Relaxed structures from a DFT study of interstitial Fe in Si2ON2 (Cmc21)

They can include metastable forms and reference structures, such as a clean host or a free molecule. Learned potentials proposed many of the starting structures, and made any amorphous part.

A periodic cell (FeN32O16Si32, charge -2), relaxed in HSE06:
81
Lattice="8.8846 -5.5009 0 -8.8846 -5.5009 0 0 -5.5009 -9.712" pbc="T T T"
O -0.013 -15.273 -9.472
O -4.482 -12.588 -9.512
O 4.455 -12.586 -9.515
O -0.013 -9.903 -9.522
N -2.536 -14.413 -8.974
N 2.511 -14.413 -8.976
N -6.994 -11.665 -8.982
N -1.989 -11.667 -8.971
N 1.961 -11.668 -8.97
N 6.966 -11.664 -8.982
N -2.494 -8.909 -8.97
N 2.465 -8.911 -8.97
O -0.014 -7.499 -7.537
Si -1.597 -11.813 -7.305
Si 1.571 -11.815 -7.304
Si -6.005 -9.08 -7.292
Si 5.977 -9.078 -7.29
Si -2.835 -9.019 -7.286
Si 2.807 -9.017 -7.287
Si -1.284 -6.406 -7.315
Si 1.257 -6.407 -7.315
O -0.013 -12.163 -7.09
O -4.417 -9.342 -7.057
O 4.388 -9.337 -7.056
Fe -0.014 -4.652 -6.761
N -2.52 -13.047 -6.556
N 2.495 -13.048 -6.556
N -6.931 -10.301 -6.556
N 6.902 -10.301 -6.554
N -1.943 -10.304 -6.546
N 1.918 -10.305 -6.547
N -2.451 -7.521 -6.541
N 2.422 -7.521 -6.539
Si -1.591 -10.156 -4.871
Si 1.566 -10.157 -4.872
Si -6.031 -7.447 -4.873
Si -2.858 -7.38 -4.893
Si 2.83 -7.378 -4.892
Si 6.003 -7.445 -4.874
Si -1.328 -4.686 -4.861
Si 1.298 -4.687 -4.862
O -0.012 -9.868 -4.612
O -4.451 -7.12 -4.641
O 4.423 -7.115 -4.642
N -6.46 -8.938 -4.152
N 6.431 -8.936 -4.152
N -1.983 -11.664 -4.122
N 1.957 -11.665 -4.122
N -2.496 -8.906 -4.121
N 2.472 -8.907 -4.122
N -1.931 -6.176 -4.113
N 1.9 -6.176 -4.111
O -0.013 -4.327 -3.843
Si -2.892 -9.053 -2.456
Si 2.866 -9.053 -2.457
Si -7.317 -6.307 -2.451
Si -1.573 -6.303 -2.451
Si 7.289 -6.306 -2.45
Si -2.849 -3.568 -2.491
Si 2.822 -3.567 -2.491
Si 1.542 -6.305 -2.449
O -4.472 -9.358 -2.253
O 4.445 -9.357 -2.25
O -0.014 -12.083 -2.223
O -0.016 -6.661 -2.13
N -1.978 -10.299 -1.684
N 1.952 -10.3 -1.686
N -6.424 -7.565 -1.694
N -2.512 -7.551 -1.693
N 2.483 -7.552 -1.693
N 6.398 -7.566 -1.696
N -2.003 -4.823 -1.669
N 1.976 -4.822 -1.672
Si -2.908 -7.409 -0.025
Si 2.88 -7.408 -0.026
Si -7.315 -4.659 -0.001
Si -1.598 -4.661 -0.018
Si 1.571 -4.662 -0.02
Si 7.289 -4.658 0
Si -2.84 -1.893 -0.013
Si 2.813 -1.894 -0.011

A periodic cell (FeN32O16Si32, charge -3, net moment 1 μB), relaxed in HSE06:
81
Lattice="8.8846 -5.5009 0 -8.8846 -5.5009 0 0 -5.5009 -9.712" pbc="T T T"
Si -2.871 -12.904 -9.701
Si 2.876 -12.903 -9.7
Si -2.822 -7.505 -9.707
Si 2.827 -7.503 -9.707
O 0.002 -15.388 -9.525
O -4.475 -12.683 -9.492
O 4.48 -12.687 -9.488
Fe 0.003 -11.876 -9.063
N -2.494 -14.453 -8.976
N 2.496 -14.452 -8.977
N -6.933 -11.704 -8.966
N -1.994 -11.667 -8.966
N 2 -11.664 -8.967
N 6.938 -11.705 -8.968
N -2.422 -8.992 -8.967
N 2.428 -8.991 -8.968
Si -2.837 -9.156 -7.325
Si 2.841 -9.155 -7.326
Si -6.026 -9.065 -7.299
Si 6.031 -9.066 -7.298
Si -1.581 -6.365 -7.299
Si 1.585 -6.365 -7.298
Si -1.241 -11.872 -7.233
Si 1.246 -11.872 -7.232
O -4.442 -9.381 -7.078
O 4.445 -9.378 -7.075
O 0.002 -6.646 -7.052
N -2.397 -13.103 -6.547
N 2.404 -13.102 -6.547
N -6.909 -10.36 -6.546
N -1.923 -10.351 -6.53
N 1.928 -10.351 -6.53
N 6.913 -10.36 -6.545
N -2.479 -7.62 -6.55
N 2.483 -7.62 -6.548
O 0.002 -11.997 -6.03
Si -1.534 -10.219 -4.878
Si 1.539 -10.22 -4.878
Si -2.88 -7.477 -4.887
Si 2.886 -7.476 -4.886
Si -6.059 -7.447 -4.903
Si 6.065 -7.448 -4.904
Si -1.585 -4.716 -4.875
Si 1.59 -4.716 -4.875
O -4.462 -7.174 -4.689
O 4.468 -7.174 -4.689
O 0.003 -4.459 -4.655
O 0.003 -9.788 -4.511
N -2.003 -11.683 -4.075
N 2.008 -11.683 -4.074
N -6.419 -8.951 -4.114
N -2.499 -8.971 -4.114
N 2.503 -8.97 -4.115
N 6.424 -8.951 -4.112
N -1.991 -6.216 -4.117
N 1.996 -6.215 -4.116
Si -2.892 -9.1 -2.446
Si 2.897 -9.099 -2.447
Si -1.575 -6.359 -2.438
Si 1.581 -6.359 -2.437
Si -7.294 -6.345 -2.432
Si 7.298 -6.345 -2.433
Si -2.814 -3.623 -2.43
Si 2.819 -3.622 -2.432
O 0.003 -6.781 -2.301
O 0.002 -12.088 -2.232
O -4.471 -9.419 -2.227
O 4.475 -9.42 -2.226
N -1.984 -10.345 -1.671
N 1.988 -10.344 -1.672
N -6.405 -7.604 -1.679
N -2.516 -7.598 -1.683
N 2.522 -7.598 -1.682
N 6.409 -7.604 -1.68
N -1.883 -4.851 -1.713
N 1.889 -4.85 -1.715
O 0.003 -3.447 -0.268
Si -7.294 -4.694 -0.01
Si 7.297 -4.694 -0.009
Si -1.225 -4.612 -0.04
Si 1.232 -4.612 -0.04

A periodic cell (FeN32O16Si32, charge -4), relaxed in HSE06:
81
Lattice="8.8846 -5.5009 0 -8.8846 -5.5009 0 0 -5.5009 -9.712" pbc="T T T"
Si -2.858 -12.897 -9.697
Si 2.863 -12.895 -9.697
Si -2.823 -7.517 -9.705
Si 2.829 -7.515 -9.706
O 0.002 -15.418 -9.53
O -4.472 -12.697 -9.506
O 4.478 -12.7 -9.502
N -2.494 -14.458 -8.976
N 2.496 -14.455 -8.977
Fe 0.003 -11.788 -8.991
N -6.921 -11.705 -8.965
N -2.013 -11.659 -8.963
N 2.019 -11.654 -8.967
N 6.926 -11.707 -8.965
N -2.407 -8.992 -8.968
N 2.414 -8.99 -8.968
Si -2.83 -9.171 -7.332
Si 2.834 -9.171 -7.332
Si -6.032 -9.056 -7.299
Si 6.036 -9.057 -7.298
Si -1.586 -6.368 -7.299
Si 1.59 -6.367 -7.3
Si -1.201 -11.879 -7.226
Si 1.201 -11.879 -7.224
O -4.444 -9.373 -7.089
O 4.448 -9.371 -7.086
O 0.002 -6.638 -7.06
N -2.475 -7.626 -6.551
N 2.479 -7.625 -6.55
N -2.387 -13.103 -6.536
N 2.393 -13.101 -6.536
N -6.903 -10.361 -6.546
N -1.945 -10.363 -6.514
N 1.949 -10.363 -6.514
N 6.907 -10.363 -6.545
O 0.001 -11.932 -5.938
Si -1.519 -10.232 -4.881
Si 1.525 -10.231 -4.881
Si -2.878 -7.487 -4.888
Si 2.883 -7.486 -4.889
Si -6.06 -7.447 -4.903
Si 6.066 -7.449 -4.902
Si -1.59 -4.72 -4.875
Si 1.595 -4.72 -4.875
O -4.461 -7.187 -4.688
O 4.467 -7.187 -4.689
O 0.003 -4.47 -4.664
O 0.003 -9.763 -4.477
N -2.016 -11.682 -4.064
N 2.021 -11.682 -4.064
N -2.49 -8.975 -4.111
N 2.495 -8.974 -4.112
N 6.428 -8.951 -4.112
N -6.423 -8.949 -4.113
N -2.011 -6.213 -4.121
N 2.017 -6.212 -4.121
Si -2.885 -9.095 -2.446
Si 2.89 -9.094 -2.446
O 0.003 -6.801 -2.417
Si -1.566 -6.356 -2.44
Si 1.572 -6.355 -2.44
Si -7.291 -6.344 -2.429
Si 7.295 -6.345 -2.429
Si -2.815 -3.625 -2.431
Si 2.82 -3.623 -2.432
O 0.002 -12.079 -2.242
O -4.467 -9.411 -2.232
O 4.471 -9.412 -2.231
N -1.988 -10.347 -1.667
N 1.992 -10.346 -1.667
N -6.406 -7.604 -1.68
N -2.5 -7.599 -1.683
N 2.507 -7.598 -1.684
N 6.41 -7.606 -1.68
N -1.89 -4.85 -1.722
N 1.895 -4.849 -1.724
O 0.004 -3.416 -0.325
Si -7.29 -4.696 -0.005
Si 7.294 -4.697 -0.005
Si -1.184 -4.626 -0.049
Si 1.194 -4.627 -0.049

A periodic cell (FeN32O16Si32, charge +3, net moment 5 μB), relaxed in HSE06:
81
Lattice="8.8846 -5.5009 0 -8.8846 -5.5009 0 0 -5.5009 -9.712" pbc="T T T"
O -0.009 -15.001 -9.566
Fe -0.008 -12.907 -9.457
O -0.01 -9.912 -9.467
O -4.495 -12.548 -9.441
O 4.476 -12.546 -9.444
N -1.841 -11.773 -9.046
N 1.822 -11.773 -9.045
N -7.028 -11.658 -8.97
N 7.009 -11.658 -8.97
N -2.495 -8.931 -8.963
N 2.475 -8.931 -8.963
N -2.482 -14.399 -8.946
N 2.464 -14.399 -8.945
O -0.01 -12.329 -7.382
Si -1.631 -11.851 -7.276
Si 1.611 -11.851 -7.276
Si -6 -9.096 -7.26
Si -2.859 -9.068 -7.285
Si 2.839 -9.068 -7.284
Si 5.98 -9.096 -7.261
Si -1.567 -6.317 -7.269
Si 1.547 -6.317 -7.269
O -4.429 -9.419 -7.075
O 4.409 -9.42 -7.077
O -0.01 -6.636 -7.005
N -1.913 -10.338 -6.564
N 1.893 -10.338 -6.563
N -2.536 -13.07 -6.529
N 2.515 -13.07 -6.529
N -6.943 -10.316 -6.517
N 6.923 -10.316 -6.517
N -2.493 -7.568 -6.536
N 2.473 -7.567 -6.536
Si -1.577 -10.185 -4.861
Si 1.558 -10.185 -4.861
Si -2.852 -7.419 -4.857
Si 2.832 -7.419 -4.858
Si -5.982 -7.417 -4.843
Si 5.962 -7.417 -4.843
Si -1.57 -4.658 -4.843
Si 1.55 -4.658 -4.843
O -0.01 -9.87 -4.627
O -4.416 -7.074 -4.605
O 4.397 -7.074 -4.605
O -0.01 -4.296 -4.604
N -1.964 -11.69 -4.115
N 1.945 -11.69 -4.115
N -6.367 -8.936 -4.11
N -2.503 -8.942 -4.122
N 2.484 -8.941 -4.121
N 6.347 -8.936 -4.11
N -1.876 -6.201 -4.084
N 1.857 -6.201 -4.084
Si -2.888 -9.107 -2.462
Si 2.867 -9.107 -2.461
Si -7.33 -6.341 -2.449
Si -1.598 -6.33 -2.409
Si 1.577 -6.33 -2.409
Si 7.31 -6.341 -2.449
Si -2.897 -3.568 -2.442
Si 2.877 -3.568 -2.442
O -0.01 -12.148 -2.188
O -4.447 -9.398 -2.16
O 4.427 -9.395 -2.159
O -0.011 -6.7 -1.861
N -1.953 -10.327 -1.686
N 1.934 -10.328 -1.686
N -6.408 -7.573 -1.675
N -2.496 -7.6 -1.667
N 2.474 -7.6 -1.667
N 6.389 -7.573 -1.676
N -1.964 -4.818 -1.687
N 1.943 -4.818 -1.687
Si -2.978 -7.449 -0.038
Si 2.959 -7.449 -0.038
Si -7.296 -4.653 -0.032
Si 7.277 -4.653 -0.032
Si -1.583 -4.628 -0.04
Si 1.563 -4.628 -0.04
Si -2.83 -1.901 -0.009
Si 2.811 -1.902 -0.009

A periodic cell (FeN32O16Si32, charge -2, net moment 2 μB), relaxed in HSE06:
81
Lattice="8.8846 -5.5009 0 -8.8846 -5.5009 0 0 -5.5009 -9.712" pbc="T T T"
O 0.003 -9.688 -9.623
O 0.002 -15.319 -9.52
O -4.457 -12.608 -9.513
O 4.462 -12.608 -9.512
N -1.918 -11.679 -9.119
N 1.923 -11.68 -9.119
N -2.503 -14.414 -8.986
N 2.507 -14.415 -8.987
N -6.947 -11.684 -8.983
N 6.952 -11.684 -8.983
N -2.484 -8.951 -8.986
N 2.489 -8.951 -8.987
Fe 0.003 -12.582 -8.786
Si -2.819 -9.162 -7.306
Si 2.823 -9.161 -7.307
Si -6 -9.04 -7.3
Si 6.005 -9.04 -7.3
Si -1.58 -6.333 -7.306
Si 1.585 -6.334 -7.305
Si -1.182 -11.999 -7.078
Si 1.188 -11.999 -7.077
O -4.422 -9.406 -7.087
O 4.426 -9.404 -7.087
O 0.002 -6.617 -7.069
N -1.867 -10.368 -6.558
N 1.872 -10.369 -6.559
N -6.905 -10.328 -6.561
N 6.91 -10.327 -6.561
N -2.468 -7.607 -6.569
N 2.473 -7.608 -6.568
N -2.507 -13.065 -6.518
N 2.513 -13.066 -6.517
O 0.002 -12.016 -5.807
Si -1.516 -10.217 -4.89
Si 1.521 -10.218 -4.89
Si -2.835 -7.458 -4.896
Si 2.839 -7.458 -4.895
Si -5.981 -7.416 -4.874
Si 5.986 -7.417 -4.874
Si -1.575 -4.666 -4.895
Si 1.581 -4.666 -4.895
O 0.003 -4.352 -4.67
O -4.399 -7.128 -4.626
O 4.405 -7.129 -4.626
O 0.003 -9.773 -4.47
N -1.921 -6.192 -4.152
N 1.926 -6.192 -4.152
N -2.045 -11.658 -4.073
N 2.05 -11.659 -4.072
N -2.479 -8.961 -4.146
N 2.483 -8.962 -4.146
N -6.38 -8.931 -4.129
N 6.386 -8.931 -4.129
Si -2.875 -9.092 -2.483
Si 2.879 -9.092 -2.484
Si -1.575 -6.337 -2.469
Si 1.58 -6.338 -2.468
Si -2.856 -3.582 -2.464
Si 2.861 -3.581 -2.464
Si -7.296 -6.323 -2.447
Si 7.3 -6.322 -2.448
O 0.002 -12.12 -2.238
O -4.449 -9.411 -2.229
O 4.454 -9.412 -2.229
O 0.002 -6.685 -2.221
N -1.915 -4.808 -1.755
N 1.92 -4.809 -1.756
N -1.962 -10.321 -1.681
N 1.966 -10.32 -1.682
N -6.405 -7.584 -1.687
N -2.521 -7.582 -1.741
N 2.527 -7.583 -1.74
N 6.409 -7.584 -1.687
Si -2.871 -7.388 -0.051
Si -1.544 -4.68 -0.059
Si 1.549 -4.681 -0.06
Si 2.876 -7.388 -0.05
Si -7.293 -4.661 -0.018
Si 7.298 -4.66 -0.017
Si -2.854 -1.945 -0.016
Si 2.859 -1.944 -0.016

A periodic cell (FeN32O16Si32, charge -4, net moment 2 μB), relaxed in HSE06:
81
Lattice="8.8846 -5.5009 0 -8.8846 -5.5009 0 0 -5.5009 -9.712" pbc="T T T"
Si -2.884 -12.913 -9.708
Si 2.889 -12.912 -9.708
Si -2.799 -7.522 -9.707
Si 2.805 -7.52 -9.708
O 0.002 -15.423 -9.525
O -4.499 -12.729 -9.517
O 4.504 -12.733 -9.511
Fe 0.002 -11.867 -9.056
N -2.498 -14.464 -8.979
N 2.5 -14.463 -8.981
N -6.933 -11.709 -8.965
N -2.076 -11.67 -8.963
N 2.081 -11.666 -8.966
N 6.938 -11.709 -8.966
N -2.401 -8.989 -8.948
N 2.408 -8.989 -8.95
Si -2.848 -9.149 -7.319
Si 2.852 -9.148 -7.32
Si -6.046 -9.045 -7.299
Si 6.05 -9.047 -7.297
Si -1.584 -6.365 -7.298
Si 1.588 -6.365 -7.297
Si -1.221 -11.813 -7.25
Si 1.224 -11.812 -7.248
O -4.458 -9.354 -7.078
O 4.461 -9.352 -7.075
O 0.002 -6.645 -7.05
N -2.366 -13.094 -6.544
N 2.372 -13.093 -6.544
N -6.912 -10.357 -6.548
N 6.917 -10.358 -6.546
N -1.968 -10.343 -6.503
N 1.973 -10.343 -6.504
N -2.485 -7.611 -6.543
N 2.49 -7.611 -6.542
O 0.001 -11.94 -5.984
Si -1.528 -10.223 -4.874
Si 1.533 -10.223 -4.875
Si -2.893 -7.478 -4.882
Si 2.898 -7.477 -4.882
Si -6.08 -7.447 -4.91
Si 6.085 -7.448 -4.91
Si -1.59 -4.721 -4.873
Si 1.595 -4.721 -4.874
O -4.478 -7.189 -4.695
O 4.484 -7.188 -4.695
O 0.003 -4.486 -4.659
O 0.003 -9.763 -4.495
N -2.008 -11.679 -4.064
N 2.012 -11.679 -4.063
N -2.499 -8.97 -4.111
N 2.504 -8.97 -4.113
N -6.433 -8.947 -4.111
N 6.438 -8.948 -4.108
N -2.024 -6.208 -4.115
N 2.029 -6.207 -4.114
Si -2.899 -9.101 -2.449
Si 2.904 -9.1 -2.45
O 0.003 -6.791 -2.424
Si -1.573 -6.362 -2.434
Si 1.579 -6.362 -2.434
Si -7.293 -6.344 -2.428
Si 7.297 -6.344 -2.428
Si -2.798 -3.635 -2.425
Si 2.803 -3.633 -2.428
O 0.002 -12.067 -2.232
O -4.48 -9.423 -2.237
O 4.484 -9.423 -2.236
N -1.993 -10.347 -1.667
N 1.998 -10.346 -1.669
N -6.419 -7.612 -1.681
N -2.521 -7.605 -1.692
N 2.527 -7.605 -1.691
N 6.424 -7.612 -1.681
N -1.882 -4.862 -1.704
N 1.887 -4.861 -1.707
O 0.004 -3.449 -0.354
Si -7.291 -4.698 -0.008
Si 7.295 -4.698 -0.007
Si -1.201 -4.626 -0.002
Si 1.21 -4.627 -0.004

A periodic cell (FeN32O16Si32, charge -1, net moment 3 μB), relaxed in HSE06:
81
Lattice="8.8846 -5.5009 0 -8.8846 -5.5009 0 0 -5.5009 -9.712" pbc="T T T"
Si -2.889 -12.98 -9.671
Si 2.893 -12.978 -9.671
Si -7.308 -10.214 -9.701
Si 7.311 -10.215 -9.701
Si -2.836 -7.468 -9.699
Si 2.84 -7.467 -9.7
O 0.001 -15.357 -9.47
Fe 0 -11.701 -9.48
O -4.472 -12.691 -9.449
O 4.476 -12.694 -9.444
N -6.345 -9.022 -8.952
N -2.376 -8.954 -8.957
N 2.384 -8.953 -8.957
N 6.345 -9.025 -8.952
N -1.96 -11.838 -8.89
N 1.965 -11.83 -8.893
N -6.947 -11.715 -8.945
N 6.953 -11.716 -8.945
Si -1.602 -11.905 -7.259
Si 1.607 -11.903 -7.26
Si -5.969 -9.136 -7.281
Si -2.805 -9.145 -7.317
Si 2.811 -9.143 -7.316
Si 5.973 -9.138 -7.28
Si -1.573 -6.366 -7.276
Si 1.578 -6.366 -7.275
O -4.389 -9.44 -7.083
O 4.393 -9.44 -7.079
O 0.003 -12.22 -7.021
O 0.003 -6.637 -7.017
N -6.885 -10.376 -6.507
N -1.942 -10.386 -6.505
N 1.946 -10.384 -6.506
N 6.89 -10.378 -6.506
N -6.361 -7.643 -6.495
N -2.451 -7.636 -6.52
N 2.457 -7.634 -6.519
N 6.367 -7.646 -6.493
Si -2.826 -7.47 -4.851
Si 2.831 -7.469 -4.85
Si -1.574 -10.228 -4.845
Si 1.579 -10.228 -4.845
Si -5.972 -7.469 -4.845
Si 5.977 -7.47 -4.844
Si -1.577 -4.703 -4.845
Si 1.582 -4.702 -4.845
O 0.003 -4.366 -4.65
O 0.002 -9.939 -4.596
O -4.398 -7.147 -4.61
O 4.404 -7.147 -4.608
N -1.999 -11.719 -4.093
N 2.004 -11.718 -4.092
N -6.362 -8.969 -4.101
N -2.454 -8.964 -4.08
N 2.459 -8.963 -4.08
N 6.366 -8.97 -4.1
N -1.915 -6.221 -4.079
N 1.921 -6.22 -4.079
Si -2.847 -9.098 -2.412
Si 2.852 -9.098 -2.412
Si -7.299 -6.354 -2.432
Si 7.303 -6.354 -2.432
Si -1.591 -6.321 -2.387
Si 1.596 -6.321 -2.388
Si -2.89 -3.594 -2.43
Si 2.895 -3.593 -2.431
O 0.002 -12.11 -2.286
O -4.42 -9.418 -2.197
O 4.424 -9.42 -2.197
O 0.003 -6.654 -2.071
N -1.944 -10.352 -1.661
N 1.947 -10.351 -1.661
N -6.371 -7.584 -1.676
N 6.375 -7.585 -1.676
N -1.939 -4.796 -1.707
N 1.947 -4.797 -1.707
N -2.489 -7.593 -1.646
N 2.496 -7.592 -1.646
O 0.007 -3.169 -0.51
Si -1.171 -4.324 -0.186
Si 1.181 -4.33 -0.183

A periodic cell (FeN32O16Si32, charge +3, net moment 5 μB), relaxed in DD-RSH-CAM:
81
Lattice="8.8846 -5.5009 0 -8.8846 -5.5009 0 0 -5.5009 -9.712" pbc="T T T"
O -0.009 -14.999 -9.587
O -4.502 -12.604 -9.472
O 4.483 -12.603 -9.473
O -0.01 -9.979 -9.507
Fe -0.01 -12.871 -9.444
N -1.85 -11.781 -9.042
N 1.829 -11.781 -9.041
N -7.007 -11.647 -8.959
N 6.987 -11.647 -8.96
N -2.458 -8.924 -8.951
N 2.437 -8.924 -8.952
N -2.469 -14.395 -8.933
N 2.45 -14.395 -8.935
O -0.01 -12.296 -7.41
Si -1.635 -11.85 -7.275
Si 1.616 -11.85 -7.273
Si -5.994 -9.088 -7.259
Si -2.849 -9.059 -7.283
Si 2.829 -9.059 -7.284
Si 5.975 -9.088 -7.259
Si -1.571 -6.303 -7.266
Si 1.552 -6.304 -7.265
O -4.421 -9.354 -7.107
O 4.401 -9.355 -7.108
O -0.01 -6.555 -7.038
N -1.941 -10.348 -6.556
N 1.921 -10.348 -6.556
N -2.509 -13.079 -6.519
N 2.489 -13.079 -6.518
N -6.902 -10.323 -6.502
N 6.882 -10.323 -6.501
N -2.451 -7.576 -6.524
N 2.432 -7.576 -6.523
Si -1.583 -10.199 -4.859
Si 1.563 -10.2 -4.859
Si -2.844 -7.431 -4.855
Si 2.824 -7.43 -4.854
Si -5.985 -7.427 -4.84
Si 5.965 -7.428 -4.841
Si -1.576 -4.669 -4.839
Si 1.556 -4.669 -4.84
O -0.01 -9.952 -4.672
O -4.414 -7.144 -4.642
O 4.395 -7.144 -4.642
O -0.01 -4.365 -4.638
N -2.002 -11.683 -4.099
N 1.983 -11.683 -4.098
N -6.402 -8.929 -4.097
N -2.466 -8.937 -4.108
N 2.446 -8.938 -4.109
N 6.382 -8.929 -4.096
N -1.904 -6.199 -4.069
N 1.884 -6.199 -4.068
Si -2.886 -9.098 -2.46
Si 2.866 -9.098 -2.461
Si -7.324 -6.328 -2.442
Si -1.602 -6.327 -2.4
Si 1.582 -6.328 -2.399
Si 7.305 -6.328 -2.443
Si -2.888 -3.56 -2.439
Si 2.868 -3.56 -2.439
O -0.01 -12.073 -2.222
O -4.45 -9.332 -2.198
O 4.43 -9.33 -2.198
O -0.01 -6.66 -1.857
N -1.985 -10.329 -1.671
N 1.965 -10.328 -1.672
N -6.445 -7.581 -1.663
N -2.475 -7.607 -1.655
N 2.455 -7.607 -1.653
N 6.426 -7.58 -1.663
N -1.993 -4.826 -1.672
N 1.973 -4.826 -1.673
Si -2.98 -7.462 -0.036
Si 2.96 -7.461 -0.035
Si -7.294 -4.648 -0.027
Si -1.587 -4.638 -0.037
Si 1.566 -4.638 -0.038
Si 7.275 -4.647 -0.026
Si -2.82 -1.906 -0.008
Si 2.8 -1.906 -0.007

A periodic cell (FeN32O16Si32, charge +2, net moment 4 μB), relaxed in DD-RSH-CAM:
81
Lattice="8.8846 -5.5009 0 -8.8846 -5.5009 0 0 -5.5009 -9.712" pbc="T T T"
O -0.01 -15.155 -9.555
O -4.487 -12.625 -9.481
O 4.468 -12.624 -9.481
O -0.01 -9.943 -9.51
Fe -0.01 -13.015 -9.377
N -6.977 -11.665 -8.959
N -1.887 -11.745 -9.005
N 1.867 -11.745 -9.005
N 6.957 -11.665 -8.959
N -2.469 -8.93 -8.954
N 2.449 -8.93 -8.954
N -2.452 -14.398 -8.944
N 2.432 -14.398 -8.944
O -0.01 -12.202 -7.259
Si -1.619 -11.825 -7.269
Si 1.598 -11.825 -7.269
Si -6.013 -9.074 -7.271
Si -2.865 -9.059 -7.287
Si 2.845 -9.059 -7.287
Si 5.993 -9.074 -7.271
Si -1.577 -6.31 -7.273
Si 1.558 -6.31 -7.273
O -4.44 -9.34 -7.105
O 4.42 -9.341 -7.106
O -0.01 -6.565 -7.058
N -2.495 -13.072 -6.52
N 2.475 -13.071 -6.519
N -6.911 -10.32 -6.517
N -1.968 -10.331 -6.537
N 1.948 -10.331 -6.537
N 6.891 -10.32 -6.516
N -2.463 -7.573 -6.525
N 2.444 -7.573 -6.525
Si -1.586 -10.187 -4.857
Si 1.566 -10.187 -4.856
Si -2.854 -7.428 -4.857
Si 2.835 -7.428 -4.857
Si -1.578 -4.669 -4.852
Si 1.559 -4.669 -4.852
Si -5.999 -7.428 -4.847
Si 5.979 -7.428 -4.847
O -0.01 -9.939 -4.666
O -0.01 -4.375 -4.651
O -4.427 -7.15 -4.647
O 4.407 -7.15 -4.646
N -1.999 -11.677 -4.1
N 1.98 -11.677 -4.099
N -6.412 -8.926 -4.098
N -2.468 -8.928 -4.099
N 2.448 -8.928 -4.099
N 6.393 -8.927 -4.098
N -1.931 -6.187 -4.085
N 1.911 -6.187 -4.085
Si -2.885 -9.084 -2.447
Si 2.865 -9.084 -2.447
Si -7.321 -6.328 -2.444
Si -1.589 -6.323 -2.418
Si 1.569 -6.323 -2.418
Si 7.301 -6.328 -2.444
Si -2.882 -3.566 -2.439
Si 2.862 -3.566 -2.439
O -0.01 -12.071 -2.224
O -4.453 -9.336 -2.209
O 4.433 -9.337 -2.21
O -0.01 -6.648 -2.002
N -1.991 -10.332 -1.671
N 1.97 -10.332 -1.671
N -6.442 -7.582 -1.665
N -2.48 -7.59 -1.663
N 2.461 -7.589 -1.662
N 6.422 -7.582 -1.665
N -1.99 -4.827 -1.673
N 1.97 -4.827 -1.673
Si -2.946 -7.439 -0.026
Si 2.927 -7.439 -0.026
Si -7.295 -4.674 -0.023
Si -1.586 -4.657 -0.026
Si 1.566 -4.657 -0.026
Si 7.276 -4.674 -0.023
Si -2.84 -1.922 -0.008
Si 2.82 -1.922 -0.008

A periodic cell (FeN32O16Si32, charge +1, net moment 3 μB), relaxed in DD-RSH-CAM:
81
Lattice="8.8846 -5.5009 0 -8.8846 -5.5009 0 0 -5.5009 -9.712" pbc="T T T"
O -0.009 -15.338 -9.555
O -4.456 -12.65 -9.494
O 4.436 -12.649 -9.495
O -0.01 -9.886 -9.511
Fe -0.011 -13.126 -9.132
N -6.931 -11.676 -8.958
N -1.921 -11.706 -8.975
N 1.902 -11.707 -8.975
N 6.911 -11.676 -8.958
N -2.483 -8.932 -8.957
N 2.463 -8.932 -8.958
N -2.435 -14.409 -8.947
N 2.416 -14.409 -8.947
Si -1.61 -11.804 -7.267
Si 1.59 -11.805 -7.267
Si -6.031 -9.067 -7.283
Si -2.881 -9.057 -7.292
Si 2.861 -9.057 -7.292
Si 6.011 -9.067 -7.283
Si -1.584 -6.316 -7.287
Si 1.564 -6.316 -7.287
O -0.01 -12.097 -7.109
O -4.457 -9.328 -7.103
O 4.437 -9.328 -7.103
O -0.01 -6.573 -7.086
N -2.479 -13.07 -6.522
N 2.458 -13.07 -6.522
N -6.918 -10.323 -6.526
N -1.998 -10.318 -6.525
N 1.978 -10.318 -6.526
N 6.898 -10.322 -6.526
N -2.472 -7.572 -6.527
N 2.452 -7.571 -6.527
Si -1.588 -10.177 -4.859
Si 1.569 -10.177 -4.859
Si -6.018 -7.428 -4.855
Si -2.869 -7.427 -4.862
Si 2.849 -7.427 -4.862
Si 5.998 -7.428 -4.854
Si -1.582 -4.674 -4.862
Si 1.563 -4.674 -4.862
O -0.01 -9.924 -4.673
O -4.444 -7.16 -4.656
O 4.424 -7.16 -4.656
O -0.01 -4.399 -4.66
N -1.993 -11.672 -4.1
N 1.974 -11.672 -4.1
N -6.428 -8.923 -4.1
N -2.47 -8.921 -4.097
N 2.45 -8.921 -4.097
N 6.409 -8.923 -4.1
N -1.969 -6.175 -4.097
N 1.949 -6.175 -4.097
Si -2.886 -9.073 -2.443
Si 2.866 -9.074 -2.443
Si -7.317 -6.325 -2.442
Si -1.586 -6.321 -2.434
Si 1.566 -6.321 -2.434
Si 7.298 -6.325 -2.442
Si -2.875 -3.568 -2.44
Si 2.855 -3.569 -2.44
O -0.01 -12.071 -2.228
O -4.457 -9.338 -2.226
O 4.437 -9.338 -2.226
O -0.01 -6.618 -2.155
N -2.003 -10.334 -1.675
N 1.983 -10.334 -1.675
N -6.434 -7.58 -1.667
N -2.485 -7.578 -1.674
N 2.465 -7.578 -1.674
N 6.414 -7.58 -1.667
N -1.985 -4.826 -1.673
N 1.965 -4.827 -1.673
Si -2.896 -7.432 -0.021
Si 2.876 -7.433 -0.021
Si -7.302 -4.694 -0.025
Si -1.58 -4.663 -0.02
Si 1.56 -4.664 -0.02
Si 7.283 -4.694 -0.025
Si -2.871 -1.931 -0.01
Si 2.852 -1.931 -0.009
